Relaxed structures: AlZn15S10Te6

A second Al atom was put on Zn sites at different distances from the first, in Al-doped Zn8S5Te3. All runs used one cell of 32 atoms, in which the atoms and the lattice relaxed.

AlZn15S10Te6 (P1), spin-polarized, relaxed in PBEsol:
32
Lattice="1.7571 -4.0332 -6.6277 -1.7569 -4.0332 6.6276 -11.692 2.0169 -6.6232" pbc="T T T"
S -6.651 -2.012 -10.084
Te -10.436 -2.012 -8.668
Zn -7.938 -1.981 -8.154
S -3.959 -2.017 -6.98
Te -7.407 -4.033 -6.683
Te -7.388 0 -6.655
Zn -4.829 -4.033 -6.147
S -11.288 -0.001 -5.275
S -11.225 -4.032 -5.228
S -1.225 -4.031 -5.133
Zn 1.053 -4.065 -4.632
Zn -9.015 0 -4.597
Al -8.963 -4.032 -4.525
Te -4.826 -4.036 -3.575
Te -4.839 0.003 -3.577
S -8.404 -2.02 -3.457
Zn -2.27 -4.038 -2.949
Zn -6.137 -6.045 -2.658
Zn -6.129 -2.021 -2.659
Te -12.191 -2.02 -2.04
S -2.041 -6.051 -1.673
S -2.067 -2.016 -1.692
Zn -9.692 -2.052 -1.527
Zn 0.15 -6.051 -0.925
Zn 0.112 -2.016 -0.938
S -5.717 -2.015 -0.353
Zn -3.424 -6.05 0.24
Zn -3.425 -2.017 0.238
Zn -6.591 -4.033 0.473
S -2.986 -4.035 1.497
Zn -0.708 -4.001 1.997
Zn -4.042 -4.029 3.678

AlZn15S10Te6 (P1), spin-polarized, relaxed in r2SCAN:
32
Lattice="1.7675 -4.0637 -6.6718 -1.7672 -4.0637 6.6719 -11.7786 2.0323 -6.6721" pbc="T T T"
S -6.712 -1.996 -10.162
Te -10.51 -2.026 -8.727
Zn -7.997 -1.989 -8.211
S -3.987 -2.03 -7.024
Te -7.463 -4.063 -6.741
Te -7.449 0 -6.7
Zn -4.866 -4.064 -6.195
S -11.286 -4.062 -5.274
S -11.372 -0.001 -5.323
S -1.224 -4.06 -5.165
Zn 1.066 -4.1 -4.657
Al -9.027 -4.063 -4.581
Zn -9.081 -0.001 -4.615
Te -4.863 -4.067 -3.607
Te -4.891 0.003 -3.6
S -8.476 -2.068 -3.49
Zn -2.296 -4.068 -2.97
Zn -6.18 -6.082 -2.674
Zn -6.172 -2.045 -2.676
Te -12.275 -2.036 -2.054
S -2.055 -6.096 -1.682
S -2.085 -2.031 -1.704
Zn -9.762 -2.073 -1.538
Zn 0.108 -2.031 -0.952
Zn 0.151 -6.096 -0.941
S -5.756 -2.033 -0.353
Zn -3.445 -6.094 0.245
Zn -3.446 -2.033 0.243
Zn -6.647 -4.063 0.477
S -2.998 -4.066 1.512
Zn -0.707 -4.027 2.018
Zn -4.087 -4.059 3.703

AlZn7S5Te3 (P1), close pair, relaxed in PBEsol:
32
Lattice="1.7064 -3.9838 -6.6061 -1.7118 -4.0166 6.6241 -11.8183 2.0078 -6.7332" pbc="T T T"
S -6.708 -2.079 -10.004
Te -10.424 -1.904 -8.817
Zn -7.957 -2.331 -8.065
S -4.06 -2.036 -7.003
Te -7.463 -0.162 -6.735
Te -7.716 -4.364 -6.57
Zn -5.148 -4.014 -6.201
S -11.488 -4.003 -5.498
S -11.351 0.024 -5.397
S -1.278 -3.968 -5.141
Zn 0.992 -3.984 -4.653
Zn -9.068 0.087 -4.686
Al -9.605 -4.052 -3.924
Te -4.765 0.114 -3.684
Te -4.923 -3.91 -3.622
S -8.209 -1.719 -3.486
Zn -2.395 -3.945 -3.005
Zn -6.158 -5.96 -2.681
Zn -6.056 -1.818 -2.649
Te -12.286 -1.906 -2.212
Al -9.723 -2.362 -1.906
S -2.101 -5.938 -1.737
S -2.023 -1.959 -1.716
Zn 0.09 -5.851 -1.041
Zn 0.184 -1.952 -0.96
S -5.716 -1.961 -0.367
Zn -3.472 -6.004 0.196
Zn -3.436 -1.968 0.193
Zn -6.617 -3.997 0.375
S -2.96 -3.982 1.431
Zn -0.685 -4.007 1.93
Zn -3.982 -3.973 3.612

AlZn7S5Te3 (P1), middle pair, relaxed in PBEsol:
32
Lattice="1.8171 -4.0245 -6.5845 -1.8134 -4.0271 6.5869 -11.8463 2.0206 -6.5195" pbc="T T T"
S -6.699 -1.971 -10.009
Te -10.52 -2.019 -8.453
Zn -7.97 -1.98 -8.086
S -3.878 -1.9 -6.933
Te -7.345 -4.016 -6.641
Te -7.458 0.003 -6.556
Al -4.727 -4.019 -6.398
S -11.626 -4.01 -5.058
S -1.256 -4.037 -5.067
S -11.465 0.011 -5.094
Al -9.229 -4.032 -4.661
Zn 1.009 -4.073 -4.508
Zn -9.142 0.006 -4.534
Te -4.89 -4.03 -3.702
Te -4.894 -0.003 -3.47
S -8.53 -2.052 -3.431
Zn -2.36 -4.024 -2.922
Zn -6.251 -6.022 -2.665
Zn -6.264 -2.04 -2.691
Te -12.336 -1.985 -1.835
S -2.069 -6.02 -1.641
S -2.056 -2.027 -1.641
Zn -9.781 -2.036 -1.493
Zn 0.139 -2.02 -0.878
Zn 0.109 -6.025 -0.85
S -5.716 -2.119 -0.369
Zn -3.4 -6.004 0.303
Zn -3.434 -2.04 0.275
Zn -6.713 -4.025 0.553
S -3.047 -4.004 1.578
Zn -0.786 -3.966 2.11
Zn -4.144 -4.025 3.719

AlZn7S5Te3 (P1), middle pair, relaxed in r2SCAN:
32
Lattice="1.8592 -4.0233 -6.6269 -1.8561 -4.0271 6.6299 -11.9889 2.0197 -6.525" pbc="T T T"
Te -10.619 -2.043 -8.42
Zn -8.022 -1.991 -8.149
S -3.886 -1.937 -6.972
Te -7.326 -4.013 -6.695
Te -7.525 0.006 -6.604
Al -4.764 -4.019 -6.379
S -1.267 -4.048 -5.061
S -11.608 0.008 -5.074
S -11.9 -4.015 -5.009
Al -9.41 -4.03 -4.832
Zn -9.237 0.01 -4.556
Zn 1.012 -4.088 -4.478
Te -4.936 -4.029 -3.695
S -8.616 -5.964 -3.461
S -8.634 -2.075 -3.469
Te -4.954 -0.005 -3.509
Zn -2.397 -4.026 -2.912
Zn -6.352 -6.03 -2.696
Zn -6.368 -2.03 -2.726
Te -12.476 -1.97 -1.767
S -2.093 -6.02 -1.619
S -2.063 -2.026 -1.62
Zn -9.877 -2.019 -1.512
Zn 0.165 -2.021 -0.869
Zn 0.102 -6.03 -0.796
S -5.773 -2.086 -0.37
Zn -3.43 -6 0.34
Zn -3.475 -2.042 0.293
Zn -6.806 -4.028 0.541
S -3.109 -3.991 1.623
Zn -0.831 -3.952 2.177
Zn -4.24 -4.023 3.764

AlZn7S5Te3 (P1), far pair, relaxed in PBEsol:
32
Lattice="1.739 -4.1034 -6.5569 -1.7387 -4.1077 6.5594 -11.6668 2.0554 -6.5794" pbc="T T T"
S -6.658 -2.061 -10.019
Te -10.423 -2.043 -8.562
Zn -7.912 -2.034 -8.075
S -3.965 -2.074 -6.895
Te -7.406 -4.103 -6.626
Te -7.351 0.006 -6.62
Zn -4.839 -4.108 -6.097
S -11.226 -4.106 -5.173
S -11.276 0.005 -5.221
S -1.229 -4.1 -5.091
Zn 1.063 -4.133 -4.579
Al -8.967 -4.109 -4.459
Zn -9.011 0.002 -4.524
Te -4.846 0.002 -3.552
Te -4.833 -4.107 -3.517
S -8.399 -2.045 -3.473
Zn -2.265 -4.109 -2.92
Zn -6.157 -6.137 -2.673
Zn -6.158 -2.072 -2.681
Te -12.159 -2.058 -2.01
S -2.043 -6.162 -1.686
S -2.072 -2.046 -1.704
Zn -9.647 -2.066 -1.525
Zn 0.149 -6.16 -0.909
Zn 0.107 -2.048 -0.925
S -5.707 -2.032 -0.343
Zn -3.386 -2.044 0.25
Zn -3.381 -6.161 0.251
Al -6.484 -4.106 0.368
S -2.974 -4.103 1.458
Zn -0.676 -4.077 1.971
Zn -3.997 -4.101 3.63

AlZn7S5Te3 (P1), far pair, relaxed in r2SCAN:
32
Lattice="1.7498 -4.1314 -6.6026 -1.7501 -4.1353 6.6047 -11.7582 2.0681 -6.6296" pbc="T T T"
S -6.72 -2.014 -10.1
Te -10.504 -2.056 -8.627
Zn -7.978 -2.037 -8.139
S -3.997 -2.028 -6.942
Te -7.445 -4.129 -6.705
Te -7.423 0.001 -6.649
Zn -4.842 -4.135 -6.201
S -11.366 0.002 -5.27
S -11.289 -4.134 -5.219
S -1.233 -4.127 -5.129
Zn 1.073 -4.169 -4.61
Al -9.028 -4.136 -4.553
Zn -9.088 0.002 -4.508
Te -4.859 -4.135 -3.595
Te -4.912 0.001 -3.553
S -8.472 -2.121 -3.5
Zn -2.295 -4.137 -2.945
Zn -6.204 -6.143 -2.699
Zn -6.203 -2.123 -2.703
Te -12.248 -2.076 -2.019
S -2.06 -6.201 -1.689
S -2.095 -2.063 -1.711
Zn -9.722 -2.095 -1.534
Zn 0.151 -6.2 -0.925
Zn 0.099 -2.065 -0.937
S -5.751 -2.106 -0.341
Zn -3.404 -6.191 0.263
Zn -3.408 -2.071 0.261
Al -6.578 -4.134 0.408
S -2.983 -4.133 1.491
Zn -0.67 -4.098 1.999
Zn -4.047 -4.129 3.665

Zn8S5Te3 (P1), relaxed in PBEsol:
32
Lattice="1.765 -3.9774 -6.6469 -1.7649 -3.9772 6.6467 -11.7161 1.9887 -6.6347" pbc="T T T"
S -6.647 -1.989 -10.091
Te -10.431 -1.988 -8.682
Zn -7.917 -1.989 -8.187
S -3.953 -1.989 -7.022
Te -7.416 -3.978 -6.675
Te -7.416 0 -6.675
Zn -4.874 -3.977 -6.181
S -11.296 -3.977 -5.255
S -11.296 0 -5.255
S -1.228 -3.977 -5.122
Zn -9.006 -3.977 -4.602
Zn 1.057 -3.977 -4.625
Zn -9.006 0 -4.602
Te -4.831 -3.977 -3.606
Te -4.831 0 -3.606
S -8.412 -1.989 -3.444
Zn -2.309 -3.978 -2.95
Zn -6.177 -5.966 -2.683
Zn -6.177 -1.988 -2.683
Te -12.195 -1.988 -2.035
S -2.045 -5.966 -1.662
S -2.045 -1.989 -1.662
Zn -9.681 -1.989 -1.54
Zn 0.15 -5.966 -0.91
Zn 0.15 -1.988 -0.91
S -5.718 -1.988 -0.375
Zn -3.448 -5.966 0.242
Zn -3.448 -1.989 0.242
Zn -6.639 -3.977 0.466
S -2.993 -3.977 1.525
Zn -0.708 -3.977 2.021
Zn -4.074 -3.977 3.697

Zn8S5Te3 (started in P1), relaxed in r2SCAN:
{"group": "Cm", "cell": {"a": 27.132, "b": 4.007, "c": 6.924, "beta": 104.68}, "sites": [["S", "2a", 0.0923, 0.5, 0.9342], ["S", "2a", 0.0957, 0, 0.421], ["S", "2a", 0.2156, 0.5, 0.3752], ["S", "2a", 0.346, 0.5, 0.1731], ["S", "2a", 0.4709, 0, 0.1477], ["Te", "2a", 0.215, 0, 0.887], ["Te", "2a", 0.3408, 0, 0.6752], ["Te", "2a", 0.4724, 0.5, 0.6369], ["Zn", "2a", 0.0036, 0.5, 0.8687], ["Zn", "2a", 0.0061, 0, 0.3166], ["Zn", "2a", 0.1151, 0, 0.786], ["Zn", "2a", 0.1254, 0.5, 0.2874], ["Zn", "2a", 0.2417, 0, 0.5533], ["Zn", "2a", 0.2554, 0.5, 0.1072], ["Zn", "2a", 0.3744, 0.5, 0.5161], ["Zn", "2a", 0.3793, 0, 0.0643]]}
